Relaxed structures: HfTi3O8

In HfTi3O8, every O atom was replaced by S or Se. Each began in the structure of HfTi3O8, and the atoms and the lattice relaxed within its symmetry.

HfTi3O8 (C2/m), relaxed in r2SCAN (VASP):
{"group": "C2/m", "cell": {"a": 9.284, "b": 6.059, "c": 4.661, "beta": 90.4}, "sites": [["Hf", "2d", 0, 0.5, 0.5], ["O", "4i", 0.1523, 0.5, 0.1799], ["O", "4i", 0.1553, 0, 0.1999], ["O", "8j", 0.1001, 0.2377, 0.6988], ["Ti", "2c", 0, 0, 0.5], ["Ti", "4e", 0.25, 0.25, 0]]}

HfTi3S8 (C2/m), relaxed in PBEsol (VASP):
{"group": "C2/m", "cell": {"a": 10.846, "b": 6.84, "c": 6.115, "beta": 90.06}, "sites": [["Hf", "2d", 0, 0.5, 0.5], ["S", "4i", 0.1235, 0.5, 0.8527], ["S", "4i", 0.1255, 0, 0.8419], ["S", "8j", 0.1292, 0.2394, 0.3399], ["Ti", "2c", 0, 0, 0.5], ["Ti", "4e", 0.25, 0.25, 0]]}

HfTi3Se8 (C2/m), relaxed in PBEsol (VASP):
{"group": "C2/m", "cell": {"a": 11.313, "b": 7.086, "c": 6.46, "beta": 90.09}, "sites": [["Hf", "2d", 0, 0.5, 0.5], ["Se", "4i", 0.1179, 0.5, 0.8561], ["Se", "4i", 0.1191, 0, 0.8467], ["Se", "8j", 0.1348, 0.2408, 0.3443], ["Ti", "2c", 0, 0, 0.5], ["Ti", "4e", 0.25, 0.25, 0]]}
